Relaxed structures: RbLiGeF6

In RbLiGeF6, every Rb atom was replaced by Na, K or Cs. Each began in the structure of RbLiGeF6, and the atoms and the lattice relaxed within its symmetry.

RbLiGeF6 (P312), relaxed in r2SCAN+D3(BJ) (GPAW):
{"group": "P312", "cell": {"a": 5.145, "c": 5.998}, "sites": [["F", "6l", 0.3933, 0.0331, 0.3262], ["Ge", "1f", "2/3", "1/3", 0.5], ["Li", "1d", "1/3", "2/3", 0.5], ["Rb", "1a", 0, 0, 0]]}

NaLiGeF6 (P312), relaxed in r2SCAN+D3(BJ) (GPAW):
{"group": "P312", "cell": {"a": 5.031, "c": 4.841}, "sites": [["F", "6l", 0.378, 0.0302, 0.2887], ["Ge", "1f", "2/3", "1/3", 0.5], ["Li", "1d", "1/3", "2/3", 0.5], ["Na", "1a", 0, 0, 0]]}

KLiGeF6 (P312), relaxed in PBEsol (our DFT code):
{"group": "P312", "cell": {"a": 5.156, "c": 5.677}, "sites": [["F", "6l", 0.3905, 0.0325, 0.3172], ["Ge", "1f", "2/3", "1/3", 0.5], ["K", "1a", 0, 0, 0], ["Li", "1d", "1/3", "2/3", 0.5]]}

KLiGeF6 (P312), relaxed in r2SCAN+D3(BJ) (GPAW):
{"group": "P312", "cell": {"a": 5.108, "c": 5.663}, "sites": [["F", "6l", 0.3886, 0.032, 0.3172], ["Ge", "1f", "2/3", "1/3", 0.5], ["K", "1a", 0, 0, 0], ["Li", "1d", "1/3", "2/3", 0.5]]}

CsLiGeF6 (P312), relaxed in r2SCAN (our DFT code):
{"group": "P312", "cell": {"a": 5.156, "c": 6.527}, "sites": [["Cs", "1a", 0, 0, 0], ["F", "6l", 0.3947, 0.0333, 0.3411], ["Ge", "1f", "2/3", "1/3", 0.5], ["Li", "1d", "1/3", "2/3", 0.5]]}

CsLiGeF6 (P312), relaxed in PBEsol (our DFT code):
{"group": "P312", "cell": {"a": 5.214, "c": 6.425}, "sites": [["Cs", "1a", 0, 0, 0], ["F", "6l", 0.3968, 0.0341, 0.3376], ["Ge", "1f", "2/3", "1/3", 0.5], ["Li", "1d", "1/3", "2/3", 0.5]]}

CsLiGeF6 (P312), relaxed in r2SCAN+D3(BJ) (GPAW):
{"group": "P312", "cell": {"a": 5.162, "c": 6.478}, "sites": [["Cs", "1a", 0, 0, 0], ["F", "6l", 0.3945, 0.0336, 0.3392], ["Ge", "1f", "2/3", "1/3", 0.5], ["Li", "1d", "1/3", "2/3", 0.5]]}

CsLiGeF6 (P312), held on the lattice of RbLiGeF6, relaxed in r2SCAN (our DFT code):
{"group": "P312", "cell": {"a": 5.132, "c": 6.079}, "sites": [["Cs", "1a", 0, 0, 0], ["F", "6l", 0.3985, 0.0296, 0.3305], ["Ge", "1f", "2/3", "1/3", 0.5], ["Li", "1d", "1/3", "2/3", 0.5]]}

CsLiGeF6 (P312), held on the lattice of RbLiGeF6, relaxed in PBEsol (our DFT code):
{"group": "P312", "cell": {"a": 5.185, "c": 6.02}, "sites": [["Cs", "1a", 0, 0, 0], ["F", "6l", 0.3998, 0.0304, 0.3276], ["Ge", "1f", "2/3", "1/3", 0.5], ["Li", "1d", "1/3", "2/3", 0.5]]}

CsLiGeF6 (P312), held on the lattice of RbLiGeF6, relaxed in r2SCAN+D3(BJ) (GPAW):
{"group": "P312", "cell": {"a": 5.145, "c": 5.998}, "sites": [["Cs", "1a", 0, 0, 0], ["F", "6l", 0.401, 0.0296, 0.3265], ["Ge", "1f", "2/3", "1/3", 0.5], ["Li", "1d", "1/3", "2/3", 0.5]]}
